Relaxed structures: AuAg

Films of AuAg with (11-20) faces were cut to different thicknesses. Each has the bulk's composition, and bare surfaces. Indices refer to the conventional cell of the ordered crystal (R-3m). On the cubic axes of the simpler crystal in which Ag and Au aren't told apart, (11-20) is of the type {110}. The in-plane lattice was held at the bulk's, and all atoms relaxed.

The (11-20) surface of AuAg (R-3m), 4.4 Å film, relaxed in PBE (GPAW):
6
Lattice="5.0642 -0.0328 0 -1.6871 4.8227 0 0 0 15.9214" pbc="T T F"
Au 2.532 -0.016 6.538
Ag -0.844 2.411 6.527
Ag 0 0 7.961
Au 1.689 2.395 7.961
Au 2.532 -0.016 9.384
Ag -0.844 2.411 9.394

The (11-20) surface of AuAg (R-3m), 5.8 Å film, relaxed in PBE (GPAW):
8
Lattice="5.0642 -0.0328 0 -1.6871 4.8227 0 0 0 17.3821" pbc="T T F"
Ag -0.844 2.411 6.532
Au 2.532 -0.016 6.66
Au 1.689 2.395 7.781
Ag 0 0 7.92
Ag -0.844 2.411 9.462
Au 2.532 -0.016 9.601
Au 1.689 2.395 10.722
Ag 0 0 10.85

The (11-20) surface of AuAg (R-3m), 7.3 Å film, relaxed in PBE (GPAW):
10
Lattice="5.0642 -0.0328 0 -1.6871 4.8227 0 0 0 18.8428" pbc="T T F"
Ag -0.844 2.411 6.504
Au 2.532 -0.016 6.57
Ag 0 0 7.907
Au 1.689 2.395 7.865
Au 2.532 -0.016 9.421
Ag -0.844 2.411 9.421
Ag 0 0 10.936
Au 1.689 2.395 10.978
Au 2.532 -0.016 12.273
Ag -0.844 2.411 12.339

The (11-20) surface of AuAg (R-3m), 8.8 Å film, relaxed in PBE (GPAW):
12
Lattice="5.0642 -0.0328 0 -1.6871 4.8227 0 0 0 20.3036" pbc="T T F"
Ag -0.844 2.411 6.498
Au 2.532 -0.016 6.61
Au 1.689 2.395 7.833
Ag 0 0 7.894
Ag -0.844 2.411 9.41
Au 2.532 -0.016 9.491
Au 1.689 2.395 10.813
Ag 0 0 10.894
Ag -0.844 2.411 12.41
Au 2.532 -0.016 12.471
Au 1.689 2.395 13.694
Ag 0 0 13.805
